Relaxed structures: LaCrO3

In LaCrO3, every La atom was replaced by Y, Pr or Bi. Each began in the structure of LaCrO3, and the atoms and the lattice relaxed within its symmetry.

LaCrO3 (R-3c), spin-polarized, not the ground state, relaxed in PBEsol (our DFT code):
{"group": "R-3c", "cell": {"a": 5.512, "c": 13.111}, "sites": [["Cr", "6b", 0, 0, 0], ["La", "6a", 0, 0, 0.25], ["O", "18e", 0, 0.4336, 0.25]]}

LaCrO3 (R-3c), spin-polarized, not the ground state, relaxed in SCAN+rVV10 (VASP):
{"group": "R-3c", "cell": {"a": 5.532, "c": 13.262}, "sites": [["Cr", "6b", 0, 0, 0], ["La", "6a", 0, 0, 0.25], ["O", "18e", 0, 0.4332, 0.25]]}

LaCrO3 (R-3c), spin-polarized, not the ground state, relaxed in PBE0 (our DFT code):
{"group": "R-3c", "cell": {"a": 5.53, "c": 13.254}, "sites": [["Cr", "6b", 0, 0, 0], ["La", "6a", 0, 0, 0.25], ["O", "18e", 0, 0.4341, 0.25]]}

LaCrO3 (R-3c), spin-polarized, not the ground state, relaxed in WC (SIESTA):
{"group": "R-3c", "cell": {"a": 5.521, "c": 13.145}, "sites": [["Cr", "6b", 0, 0, 0], ["La", "6a", 0, 0, 0.25], ["O", "18e", 0, 0.4357, 0.25]]}

YCrO3 (R-3c), spin-polarized, not the ground state, unstable to distortion according to a learned potential, relaxed in PBEsol (our DFT code):
{"group": "R-3c", "cell": {"a": 5.423, "c": 12.613}, "sites": [["Cr", "6b", 0, 0, 0], ["O", "18e", 0, 0.4057, 0.25], ["Y", "6a", 0, 0, 0.25]]}

YCrO3 (R-3c), spin-polarized, not the ground state, unstable to distortion according to a learned potential, relaxed in SCAN+rVV10 (VASP):
{"group": "R-3c", "cell": {"a": 5.44, "c": 12.741}, "sites": [["Cr", "6b", 0, 0, 0], ["O", "18e", 0, 0.4057, 0.25], ["Y", "6a", 0, 0, 0.25]]}

YCrO3 (R-3c), spin-polarized, not the ground state, unstable to distortion according to a learned potential, relaxed in r2SCAN (our DFT code):
{"group": "R-3c", "cell": {"a": 5.443, "c": 12.786}, "sites": [["Cr", "6b", 0, 0, 0], ["O", "18e", 0, 0.4061, 0.25], ["Y", "6a", 0, 0, 0.25]]}

YCrO3 (R-3c), spin-polarized, not the ground state, unstable to distortion according to a learned potential, relaxed in HSE06 (our DFT code):
{"group": "R-3c", "cell": {"a": 5.425, "c": 12.805}, "sites": [["Cr", "6b", 0, 0, 0], ["O", "18e", 0, 0.4058, 0.25], ["Y", "6a", 0, 0, 0.25]]}

PrCrO3 (R-3c), spin-polarized, relaxed in SCAN+rVV10 (VASP):
{"group": "R-3c", "cell": {"a": 5.494, "c": 13.095}, "sites": [["Cr", "6b", 0, 0, 0], ["O", "18e", 0, 0.4254, 0.25], ["Pr", "6a", 0, 0, 0.25]]}

PrCrO3 (R-3c), spin-polarized, relaxed in r2SCAN (our DFT code):
{"group": "R-3c", "cell": {"a": 5.504, "c": 13.13}, "sites": [["Cr", "6b", 0, 0, 0], ["O", "18e", 0, 0.4264, 0.25], ["Pr", "6a", 0, 0, 0.25]]}

PrCrO3 (R-3c), spin-polarized, relaxed in HSE06 (our DFT code):
{"group": "R-3c", "cell": {"a": 5.489, "c": 13.122}, "sites": [["Cr", "6b", 0, 0, 0], ["O", "18e", 0, 0.4249, 0.25], ["Pr", "6a", 0, 0, 0.25]]}

BiCrO3 (R-3c), spin-polarized, not the ground state, unstable to distortion according to a learned potential, relaxed in SCAN+rVV10 (VASP):
{"group": "R-3c", "cell": {"a": 5.529, "c": 13.075}, "sites": [["Bi", "6a", 0, 0, 0.25], ["Cr", "6b", 0, 0, 0], ["O", "18e", 0, 0.4219, 0.25]]}

BiCrO3 (R-3c), spin-polarized, not the ground state, unstable to distortion according to a learned potential, relaxed in r2SCAN (our DFT code):
{"group": "R-3c", "cell": {"a": 5.535, "c": 13.1}, "sites": [["Bi", "6a", 0, 0, 0.25], ["Cr", "6b", 0, 0, 0], ["O", "18e", 0, 0.421, 0.25]]}

BiCrO3 (R-3c), spin-polarized, not the ground state, unstable to distortion according to a learned potential, relaxed in PBE0 (our DFT code):
{"group": "R-3c", "cell": {"a": 5.515, "c": 13.087}, "sites": [["Bi", "6a", 0, 0, 0.25], ["Cr", "6b", 0, 0, 0], ["O", "18e", 0, 0.4209, 0.25]]}

BiCrO3 (R-3c), spin-polarized, not the ground state, unstable to distortion according to a learned potential, relaxed in HSE06 (our DFT code):
{"group": "R-3c", "cell": {"a": 5.515, "c": 13.087}, "sites": [["Bi", "6a", 0, 0, 0.25], ["Cr", "6b", 0, 0, 0], ["O", "18e", 0, 0.4208, 0.25]]}

BiCrO3 (R-3c), spin-polarized, not the ground state, unstable to distortion according to a learned potential, relaxed in WC (SIESTA):
{"group": "R-3c", "cell": {"a": 5.543, "c": 12.994}, "sites": [["Bi", "6a", 0, 0, 0.25], ["Cr", "6b", 0, 0, 0], ["O", "18e", 0, 0.4265, 0.25]]}

YCrO3 (R-3c), held on the lattice of LaCrO3, spin-polarized, relaxed in PBEsol (our DFT code):
{"group": "R-3c", "cell": {"a": 5.512, "c": 13.111}, "sites": [["Cr", "6b", 0, 0, 0], ["O", "18e", 0, 0.4036, 0.25], ["Y", "6a", 0, 0, 0.25]]}

YCrO3 (R-3c), held on the lattice of LaCrO3, spin-polarized, relaxed in SCAN+rVV10 (VASP):
{"group": "R-3c", "cell": {"a": 5.532, "c": 13.263}, "sites": [["Cr", "6b", 0, 0, 0], ["O", "18e", 0, 0.4038, 0.25], ["Y", "6a", 0, 0, 0.25]]}

YCrO3 (R-3c), held on the lattice of LaCrO3, spin-polarized, relaxed in r2SCAN (our DFT code):
{"group": "R-3c", "cell": {"a": 5.544, "c": 13.281}, "sites": [["Cr", "6b", 0, 0, 0], ["O", "18e", 0, 0.4036, 0.25], ["Y", "6a", 0, 0, 0.25]]}

YCrO3 (R-3c), held on the lattice of LaCrO3, spin-polarized, relaxed in HSE06 (our DFT code):
{"group": "R-3c", "cell": {"a": 5.53, "c": 13.253}, "sites": [["Cr", "6b", 0, 0, 0], ["O", "18e", 0, 0.403, 0.25], ["Y", "6a", 0, 0, 0.25]]}
